Crystal record: Pd2Ni5 (R-3m)

The starting structure is that of Ni (Fm-3m), with 2/7 of the Ni replaced by Pd in one ordered arrangement.

The geometry is from PBEsol (VASP, 450 eV cutoff) under symmetry constraints. Single-point runs followed with r2SCAN (VASP).

Computing times, on virtual CPUs of a shared server
Method | k-points | One run
PBEsol (VASP) | 16×16×16 | 4.8 min on 16 CPUs
r2SCAN (VASP) | 16×16×16 | 21 min on 16 CPUs
One run is the wall time to compute the 7-atom cell from scratch, at fixed geometry with those k-points, plus any analysis of its bands, orbitals and charges, which differs between methods.

The density of states is a broadened average over interpolated bands, and can be 20% or more from the value at the Fermi level itself. The spins were started parallel. A review of the runs doubts the density of states, as the average over energy may be far from the value at the Fermi level itself, and can even change the other way.

The crystal is trigonal (R-3m). Its primitive cell in JSON:
{"lattice_angstrom": [[1.2901, 2.2345, 0.0], [-1.2901, 2.2345, 0.0], [0.0, -1.4896, 14.3094]], "species": ["Ni", "Ni", "Ni", "Ni", "Ni", "Pd", "Pd"], "fractional": [[0.3555, 0.3555, 0.0664], [0.7887, 0.7887, 0.366], [0.5, 0.5, 0.5], [0.2113, 0.2113, 0.634], [0.6445, 0.6445, 0.9336], [0.0721, 0.0721, 0.2162], [0.9279, 0.9279, 0.7838]]}

In PBEsol it is unstable against its elements.

Method | Formation energy (eV/atom) | Spin moment per atom (μB) | Volume per atom (Å³) | Density of states within 0.4 eV of E_F (states/eV per atom)
PBEsol | 0.078 | 0.57 | 11.79 | 1.50
r2SCAN | n/a | 0.63 | n/a | 1.15

It has no band gap in PBEsol, and the states at the Fermi level are mainly Ni d.